Relaxed structures: PtTeCl2

In PtTeCl2, a fraction x of the Cl atoms was replaced by F. Every composition used one cell of 8 atoms with 4 of these sites, and the atoms and the lattice relaxed.

PtTeCl2 (P-1), relaxed in rVV10 (our DFT code):
{"group": "P-1", "cell": {"a": 4.02, "b": 6.855, "c": 7.646, "alpha": 72.24, "beta": 85.54, "gamma": 84.52}, "sites": [["Cl", "2i", 0.1783, 0.4856, 0.1916], ["Cl", "2i", 0.3129, 0.7781, 0.4501], ["Pt", "2i", 0.2255, 0.2492, 0.9994], ["Te", "2i", 0.3052, 0.9943, 0.8032]]}

PtTeCl2 (P-1), relaxed in vdW-DF-cx (VASP):
{"group": "P-1", "cell": {"a": 3.862, "b": 6.731, "c": 7.596, "alpha": 72.59, "beta": 86.77, "gamma": 86.51}, "sites": [["Cl", "2i", 0.2043, 0.4885, 0.1852], ["Cl", "2i", 0.2927, 0.784, 0.4436], ["Pt", "2i", 0.2319, 0.2528, 0.9932], ["Te", "2i", 0.2888, 0.9874, 0.8077]]}

Pt2Te2Cl3F (P1), relaxed in r2SCAN+rVV10 (our DFT code):
8
Lattice="3.9241 -0.0929 0.0121 0.8206 6.5141 0.0716 0.7852 2.1797 7.248" pbc="T T T"
Pt 1.098 1.664 0.037
Pt 3.702 4.823 0.135
F 1.121 3.519 1.128
Te 2.88 0.447 1.469
Cl 2.161 5.879 3.227
Cl 3.396 2.584 4.098
Cl 4.246 5.081 5.974
Te 2.732 8.227 6.009

PtTeClF (P-1), relaxed in vdW-DF-cx (VASP):
{"group": "P-1", "cell": {"a": 3.814, "b": 6.679, "c": 6.725, "alpha": 106.11, "beta": 90.69, "gamma": 93.01}, "sites": [["Cl", "2i", 0.2064, 0.5095, 0.2174], ["F", "2i", 0.3646, 0.17, 0.417], ["Pt", "2i", 0.2326, 0.7465, 0.9963], ["Te", "2i", 0.2776, 0.0085, 0.7813]]}

PtTeClF (P-1), relaxed in r2SCAN+rVV10 (our DFT code):
{"group": "P-1", "cell": {"a": 3.87, "b": 6.68, "c": 6.703, "alpha": 103.85, "beta": 93.53, "gamma": 94.31}, "sites": [["Cl", "2i", 0.2059, 0.5065, 0.221], ["F", "2i", 0.4187, 0.1648, 0.4094], ["Pt", "2i", 0.2268, 0.7497, 0.0004], ["Te", "2i", 0.2722, 0.0105, 0.78]]}

PtTeClF (P-1), relaxed in rev-vdW-DF2 (CP2K):
{"group": "P-1", "cell": {"a": 3.859, "b": 6.699, "c": 6.735, "alpha": 106.98, "beta": 90.83, "gamma": 92.3}, "sites": [["Cl", "2i", 0.2191, 0.5065, 0.2164], ["F", "2i", 0.3447, 0.1735, 0.4241], ["Pt", "2i", 0.2362, 0.7441, 0.9949], ["Te", "2i", 0.2666, 0.0093, 0.7776]]}

Pt2Te2ClF3 (P1), relaxed in r2SCAN+rVV10 (our DFT code):
8
Lattice="3.8373 -0.1353 -0.3427 0.7231 6.4448 -0.2941 0.0959 1.8367 6.4278" pbc="T T T"
Te 2.825 0.374 1.075
Cl 1.192 3.557 1.198
F 2.305 6.062 2.18
F 2.374 2.124 3.535
Te 1.798 7.746 4.553
F 3.518 4.602 4.913
Pt 3.594 6.515 5.904
Pt 1.115 3.441 6.235
